Relaxed structures: In4Se3S

One point defect at a time was put into In4Se3S: S vacancy; Se vacancy (site 1 of 3); Se vacancy (site 3 of 3). The perfect cell has 32 atoms. Its lattice was held, and the atoms relaxed.

In4Se3S (P3m1), relaxed in r2SCAN+D3(BJ) (VASP):
{"group": "P3m1", "cell": {"a": 3.984, "c": 16.793}, "sites": [["In", "1a", 0, 0, 0.6618], ["In", "1a", 0, 0, 0.8277], ["In", "1c", "2/3", "1/3", 0.1698], ["In", "1c", "2/3", "1/3", 0.3354], ["S", "1c", "2/3", "1/3", 0.5963], ["Se", "1a", 0, 0, 0.0932], ["Se", "1a", 0, 0, 0.4117], ["Se", "1c", "2/3", "1/3", 0.9041]]}

In4Se3S (P3m1), relaxed in LDA (SIESTA):
{"group": "P3m1", "cell": {"a": 3.953, "c": 16.131}, "sites": [["In", "1a", 0, 0, 0.6597], ["In", "1a", 0, 0, 0.8299], ["In", "1c", "2/3", "1/3", 0.1677], ["In", "1c", "2/3", "1/3", 0.3375], ["S", "1c", "2/3", "1/3", 0.5896], ["Se", "1a", 0, 0, 0.0866], ["Se", "1a", 0, 0, 0.4182], ["Se", "1c", "2/3", "1/3", 0.9109]]}

A neutral S vacancy in In4Se3S (P3m1), 32-atom cell, relaxed in r2SCAN+D3(BJ) (VASP):
{"group": "P3m1", "cell": {"a": 7.968, "c": 16.793}, "sites": [["In", "1a", 0, 0, 0.1707], ["In", "1a", 0, 0, 0.3363], ["In", "1c", "2/3", "1/3", 0.6581], ["In", "1c", "2/3", "1/3", 0.8234], ["In", "3d", 0.0003, 0.5002, 0.3391], ["In", "3d", 0.0003, 0.5002, 0.1729], ["In", "3d", 0.1525, 0.3051, 0.6558], ["In", "3d", 0.1632, 0.3264, 0.8249], ["S", "3d", 0.0029, 0.5015, 0.5968], ["Se", "1a", 0, 0, 0.907], ["Se", "1c", "2/3", "1/3", 0.0962], ["Se", "1c", "2/3", "1/3", 0.4148], ["Se", "3d", 0.0004, 0.5002, 0.8997], ["Se", "3d", 0.1652, 0.3304, 0.4153], ["Se", "3d", 0.1674, 0.3347, 0.0955]]}

A neutral S vacancy in In4Se3S (P3m1), 32-atom cell, relaxed in PBE+D3(BJ) (VASP):
{"group": "P3m1", "cell": {"a": 7.99, "c": 16.618}, "sites": [["In", "1a", 0, 0, 0.1693], ["In", "1a", 0, 0, 0.337], ["In", "1c", "2/3", "1/3", 0.657], ["In", "1c", "2/3", "1/3", 0.8243], ["In", "3d", 0.0005, 0.5002, 0.1718], ["In", "3d", 0.0007, 0.5003, 0.3403], ["In", "3d", 0.151, 0.302, 0.6537], ["In", "3d", 0.1624, 0.3249, 0.8257], ["S", "3d", 0.0029, 0.5015, 0.5944], ["Se", "1a", 0, 0, 0.9113], ["Se", "1c", "2/3", "1/3", 0.0929], ["Se", "1c", "2/3", "1/3", 0.4178], ["Se", "3d", 0.0008, 0.5004, 0.9024], ["Se", "3d", 0.1648, 0.3297, 0.4187], ["Se", "3d", 0.1674, 0.3349, 0.0921]]}

A neutral S vacancy in In4Se3S (P3m1), 32-atom cell, relaxed in LDA (SIESTA):
{"group": "P3m1", "cell": {"a": 7.907, "c": 16.131}, "sites": [["In", "1a", 0, 0, 0.1676], ["In", "1a", 0, 0, 0.3376], ["In", "1c", "2/3", "1/3", 0.6559], ["In", "1c", "2/3", "1/3", 0.8254], ["In", "3d", 0.0001, 0.5001, 0.3413], ["In", "3d", 0.1502, 0.3004, 0.6529], ["In", "3d", 0.1622, 0.3244, 0.8268], ["In", "3d", 0.5, 0, 0.1703], ["S", "3d", 0.0032, 0.5016, 0.5907], ["Se", "1a", 0, 0, 0.9151], ["Se", "1c", "2/3", "1/3", 0.0885], ["Se", "1c", "2/3", "1/3", 0.4215], ["Se", "3d", 0.0008, 0.5004, 0.906], ["Se", "3d", 0.1648, 0.3296, 0.4219], ["Se", "3d", 0.1676, 0.3351, 0.0884]]}

A neutral Se vacancy (site 1 of 3) in In4Se3S (P3m1), 32-atom cell, relaxed in r2SCAN+D3(BJ) (VASP):
{"group": "P3m1", "cell": {"a": 7.968, "c": 16.793}, "sites": [["In", "1b", "1/3", "2/3", 0.6621], ["In", "1b", "1/3", "2/3", 0.8282], ["In", "1c", "2/3", "1/3", 0.1666], ["In", "1c", "2/3", "1/3", 0.3318], ["In", "3d", 0.1701, 0.3403, 0.3335], ["In", "3d", 0.1843, 0.3687, 0.1652], ["In", "3d", 0.333, 0.1665, 0.6641], ["In", "3d", 0.3332, 0.1666, 0.8306], ["S", "1c", "2/3", "1/3", 0.5985], ["S", "3d", 0.1661, 0.3322, 0.5979], ["Se", "1b", "1/3", "2/3", 0.4155], ["Se", "1c", "2/3", "1/3", 0.9066], ["Se", "3d", 0.1679, 0.3358, 0.9068], ["Se", "3d", 0.329, 0.1645, 0.0943], ["Se", "3d", 0.3331, 0.1665, 0.408]]}

A neutral Se vacancy (site 1 of 3) in In4Se3S (P3m1), 32-atom cell, relaxed in LDA (SIESTA):
{"group": "P3m1", "cell": {"a": 7.907, "c": 16.131}, "sites": [["In", "1a", 0, 0, 0.6592], ["In", "1a", 0, 0, 0.8295], ["In", "1b", "1/3", "2/3", 0.1632], ["In", "1b", "1/3", "2/3", 0.3327], ["In", "3d", 0, 0.5, 0.6619], ["In", "3d", 0.0001, 0.5001, 0.833], ["In", "3d", 0.2918, 0.1459, 0.1624], ["In", "3d", 0.3244, 0.1622, 0.3354], ["S", "1b", "1/3", "2/3", 0.5911], ["S", "3d", 0.3351, 0.1676, 0.591], ["Se", "1a", 0, 0, 0.4234], ["Se", "1b", "1/3", "2/3", 0.9138], ["Se", "3d", 0, 0.5, 0.4138], ["Se", "3d", 0.3299, 0.165, 0.9136], ["Se", "3d", 0.5031, 0.0061, 0.0881]]}

A neutral Se vacancy (site 3 of 3) in In4Se3S (P3m1), 32-atom cell, relaxed in r2SCAN+D3(BJ) (VASP):
{"group": "P3m1", "cell": {"a": 7.968, "c": 16.793}, "sites": [["In", "1a", 0, 0, 0.1693], ["In", "1a", 0, 0, 0.3349], ["In", "1c", "2/3", "1/3", 0.6656], ["In", "1c", "2/3", "1/3", 0.831], ["In", "3d", 0, 0.5, 0.1668], ["In", "3d", 0.0001, 0.5001, 0.3329], ["In", "3d", 0.1493, 0.2985, 0.8323], ["In", "3d", 0.1637, 0.3275, 0.6637], ["S", "1a", 0, 0, 0.5931], ["S", "3d", 0.0001, 0.5001, 0.6001], ["Se", "1c", "2/3", "1/3", 0.0906], ["Se", "1c", "2/3", "1/3", 0.4094], ["Se", "3d", 0.0043, 0.5022, 0.9032], ["Se", "3d", 0.1654, 0.3309, 0.0905], ["Se", "3d", 0.1673, 0.3347, 0.4099]]}

A neutral Se vacancy (site 3 of 3) in In4Se3S (P3m1), 32-atom cell, relaxed in PBE+D3(BJ) (VASP):
{"group": "P3m1", "cell": {"a": 7.99, "c": 16.618}, "sites": [["In", "1a", 0, 0, 0.1682], ["In", "1a", 0, 0, 0.3359], ["In", "1c", "2/3", "1/3", 0.665], ["In", "1c", "2/3", "1/3", 0.8326], ["In", "3d", 0.0004, 0.5002, 0.1655], ["In", "3d", 0.0004, 0.5002, 0.3337], ["In", "3d", 0.1481, 0.2961, 0.8342], ["In", "3d", 0.1634, 0.3268, 0.6629], ["S", "1a", 0, 0, 0.5899], ["S", "3d", 0, 0.5, 0.5979], ["Se", "1c", "2/3", "1/3", 0.0873], ["Se", "1c", "2/3", "1/3", 0.4123], ["Se", "3d", 0.0048, 0.5024, 0.9065], ["Se", "3d", 0.1652, 0.3303, 0.0868], ["Se", "3d", 0.1674, 0.3348, 0.4129]]}

A neutral Se vacancy (site 3 of 3) in In4Se3S (P3m1), 32-atom cell, relaxed in LDA (SIESTA):
{"group": "P3m1", "cell": {"a": 7.907, "c": 16.131}, "sites": [["In", "1a", 0, 0, 0.168], ["In", "1a", 0, 0, 0.3379], ["In", "1c", "2/3", "1/3", 0.6647], ["In", "1c", "2/3", "1/3", 0.8344], ["In", "3d", 0.1462, 0.2925, 0.8351], ["In", "3d", 0.1628, 0.3257, 0.6618], ["In", "3d", 0.5001, 0.0002, 0.3351], ["In", "3d", 0.5001, 0.0002, 0.1644], ["S", "1a", 0, 0, 0.5849], ["S", "3d", 0.5001, 0.0003, 0.5942], ["Se", "1c", "2/3", "1/3", 0.0835], ["Se", "1c", "2/3", "1/3", 0.4167], ["Se", "3d", 0.0061, 0.503, 0.9095], ["Se", "3d", 0.165, 0.3299, 0.0839], ["Se", "3d", 0.1677, 0.3353, 0.4168]]}
